In3Ga4AlTe8 (P3m1)

This crystal was derived from In3Ga4AlSe8 (P3m1; itself made from GaSe by substitution) by replacing Se by Te.

Method
The geometry is from PBE+D3(BJ) (VASP, 450 eV cutoff) under symmetry constraints. Single-point runs followed with the hybrid HSE06@PBE (GPAW). Values from the machine-learned potential PET-OMat-S+D3(BJ) follow a separate relaxation.

Computing times, on virtual CPUs of a shared server
Method | k-points | One run
PBE+D3(BJ) (VASP) | 8×8×1 | not given
r2SCAN+D3(BJ) (GPAW) | 8×8×1 | 23 min on 8 CPUs
HSE06@PBE (GPAW) | 4×4×1 | 3.1 min on 4 CPUs
PET-OMat-S+D3(BJ) | n/a | under 1 s on 1 CPU
One run is the wall time to compute the 16-atom cell from scratch, at fixed geometry with those k-points, plus any analysis of its bands, orbitals and charges, which differs between methods.

Spin-orbit coupling is left out of the properties listed below, though the crystal holds Te.

Structure
data_In3Ga4AlTe8
_symmetry_space_group_name_H-M 'P3m1'
_symmetry_Int_Tables_number 156
_cell_length_a 4.159
_cell_length_b 4.159
_cell_length_c 33.982
_cell_angle_alpha 90
_cell_angle_beta 90
_cell_angle_gamma 120
loop_
_atom_site_label
_atom_site_fract_x
_atom_site_fract_y
_atom_site_fract_z
Al1 0 0 0.9629
Ga1 0.3333 0.6667 0.2043
Ga2 0.6667 0.3333 0.7192
Ga3 0 0 0.0358
Ga4 0.6667 0.3333 0.7912
Te1 0 0 0.6828
Te2 0.6667 0.3333 0.9266
Te3 0.6667 0.3333 0.0727
Te4 0 0 0.3251
Te5 0 0 0.1676
Te6 0.3333 0.6667 0.5892
Te7 0 0 0.8278
Te8 0.3333 0.6667 0.4197
In1 0 0 0.5452
In2 0.3333 0.6667 0.2813
In3 0 0 0.4635

Properties
Method | Band gap (eV) | Formation energy (eV/atom) | Volume per atom (Å³)
PBE+D3(BJ) | 0.26 | −0.277 | 31.82
HSE06@PBE | 0.71 | n/a | n/a
PET-OMat-S+D3(BJ) | n/a | −0.289 | 31.79

Stability
At 0 K, PET-OMat-S+D3(BJ) finds a vibration that is very soft or unstable.